Relaxed structures: NbIr

In NbIr, one Nb atom in 16 was replaced by Na or Sb. All runs used one cell of 32 atoms, in which the atoms and the lattice relaxed.

Na substituting for Nb in NbIr (P4/mmm), 1 in 16, relaxed in r2SCAN:
{"group": "I4/mmm", "cell": {"a": 8.126, "c": 15.356}, "sites": [["Ir", "16n", 0, 0.248, 0.3748], ["Ir", "16n", 0, 0.2529, 0.1257], ["Na", "2a", 0, 0, 0], ["Nb", "2b", 0, 0, 0.5], ["Nb", "4c", 0, 0.5, 0], ["Nb", "4d", 0, 0.5, 0.25], ["Nb", "4e", 0, 0, 0.2471], ["Nb", "8f", 0.25, 0.25, 0.25], ["Nb", "8h", 0.2482, 0.2482, 0.5]]}

Na substituting for Nb in NbIr (P4/mmm), 1 in 16, relaxed in PBEsol:
{"group": "I4/mmm", "cell": {"a": 8.061, "c": 15.329}, "sites": [["Ir", "16n", 0, 0.248, 0.375], ["Ir", "16n", 0, 0.2528, 0.1259], ["Na", "2a", 0, 0, 0], ["Nb", "2b", 0, 0, 0.5], ["Nb", "4c", 0, 0.5, 0], ["Nb", "4d", 0, 0.5, 0.25], ["Nb", "4e", 0, 0, 0.2476], ["Nb", "8f", 0.25, 0.25, 0.25], ["Nb", "8h", 0.2481, 0.2481, 0.5]]}

Na substituting for Nb in NbIr (P4/mmm), 1 in 16, relaxed in r2SCAN+SOC:
{"group": "I4/mmm", "cell": {"a": 8.122, "c": 15.371}, "sites": [["Ir", "16n", 0, 0.2481, 0.3749], ["Ir", "16n", 0, 0.2528, 0.1257], ["Na", "2a", 0, 0, 0], ["Nb", "2b", 0, 0, 0.5], ["Nb", "4c", 0, 0.5, 0], ["Nb", "4d", 0, 0.5, 0.25], ["Nb", "4e", 0, 0, 0.2473], ["Nb", "8f", 0.25, 0.25, 0.25], ["Nb", "8h", 0.2484, 0.2484, 0.5]]}

Na substituting for Nb in NbIr (P4/mmm), 1 in 16, relaxed in HSE06:
{"group": "I4/mmm", "cell": {"a": 8.096, "c": 15.269}, "sites": [["Ir", "16n", 0, 0.2478, 0.3747], ["Ir", "16n", 0, 0.2531, 0.125], ["Na", "2a", 0, 0, 0], ["Nb", "2b", 0, 0, 0.5], ["Nb", "4c", 0, 0.5, 0], ["Nb", "4d", 0, 0.5, 0.25], ["Nb", "4e", 0, 0, 0.2465], ["Nb", "8f", 0.25, 0.25, 0.25], ["Nb", "8h", 0.2476, 0.2476, 0.5]]}

Sb substituting for Nb in NbIr (P4/mmm), 1 in 16, relaxed in r2SCAN:
{"group": "I4/mmm", "cell": {"a": 8.113, "c": 15.475}, "sites": [["Ir", "16n", 0, 0.2501, 0.3753], ["Ir", "16n", 0, 0.2521, 0.1261], ["Nb", "2b", 0, 0, 0.5], ["Nb", "4c", 0, 0.5, 0], ["Nb", "4d", 0, 0.5, 0.25], ["Nb", "4e", 0, 0, 0.2511], ["Nb", "8f", 0.25, 0.25, 0.25], ["Nb", "8h", 0.2441, 0.2441, 0.5], ["Sb", "2a", 0, 0, 0]]}

Sb substituting for Nb in NbIr (P4/mmm), 1 in 16, relaxed in PBEsol:
{"group": "I4/mmm", "cell": {"a": 8.047, "c": 15.454}, "sites": [["Ir", "16n", 0, 0.25, 0.3756], ["Ir", "16n", 0, 0.2524, 0.1266], ["Nb", "2b", 0, 0, 0.5], ["Nb", "4c", 0, 0.5, 0], ["Nb", "4d", 0, 0.5, 0.25], ["Nb", "4e", 0, 0, 0.251], ["Nb", "8f", 0.25, 0.25, 0.25], ["Nb", "8h", 0.2447, 0.2447, 0.5], ["Sb", "2a", 0, 0, 0]]}

Sb substituting for Nb in NbIr (P4/mmm), 1 in 16, relaxed in r2SCAN+SOC:
{"group": "I4/mmm", "cell": {"a": 8.104, "c": 15.507}, "sites": [["Ir", "16n", 0, 0.2501, 0.3753], ["Ir", "16n", 0, 0.252, 0.1264], ["Nb", "2b", 0, 0, 0.5], ["Nb", "4c", 0, 0.5, 0], ["Nb", "4d", 0, 0.5, 0.25], ["Nb", "4e", 0, 0, 0.2513], ["Nb", "8f", 0.25, 0.25, 0.25], ["Nb", "8h", 0.2444, 0.2444, 0.5], ["Sb", "2a", 0, 0, 0]]}

Sb substituting for Nb in NbIr (P4/mmm), 1 in 16, relaxed in HSE06:
{"group": "I4/mmm", "cell": {"a": 8.08, "c": 15.391}, "sites": [["Ir", "16n", 0, 0.25, 0.3749], ["Ir", "16n", 0, 0.2517, 0.1253], ["Nb", "2b", 0, 0, 0.5], ["Nb", "4c", 0, 0.5, 0], ["Nb", "4d", 0, 0.5, 0.25], ["Nb", "4e", 0, 0, 0.2508], ["Nb", "8f", 0.25, 0.25, 0.25], ["Nb", "8h", 0.2428, 0.2428, 0.5], ["Sb", "2a", 0, 0, 0]]}
